Computed properties of TaSnS4 (P-6m2)

This crystal was built from TaWS4 (P-6m2; itself made from WS2 by substitution) by replacing W by Sn.

How was it computed?
Structure relaxed by PBE+D3(BJ) in the program GPAW.

Computing times, on virtual CPUs of a shared server
Method | k-points | One run
PBE+D3(BJ) (GPAW) | 14×14×3 | 2 min on 2 CPUs
SCAN (VASP) | 14×14×3 | not given
One run is the wall time to compute the 6-atom cell from scratch, at fixed geometry with those k-points, plus any analysis of its bands, orbitals and charges, which differs between methods.

A machine-learned potential finds that this structure, once disturbed, distorts and gains at least 113 meV per atom. The density of states is a broadened average over interpolated bands, and can be 20% or more from the value at the Fermi level itself. The formation energy's elemental references include the S8 molecule.

Where are the atoms?
The crystal is hexagonal (P-6m2). Its primitive cell in POSCAR format:
TaSnS4
1.0
3.4306 0 0
-1.7153 2.971 0
0 0 11.9357
S Ta Sn
4 1 1
Direct
0 0 0.372
0.3333 0.6667 0.863
0 0 0.628
0.3333 0.6667 0.137
0.3333 0.6667 0.5
0 0 0

What does the calculation predict?
Method | Formation energy (eV/atom) | Volume per atom (Å³) | Density of states at E_F (states/eV per atom)
PBE+D3(BJ) | −0.687 | 20.28 | 0.47

It has no band gap in PBE+D3(BJ), and the states at the Fermi level are mainly Ta d and S p.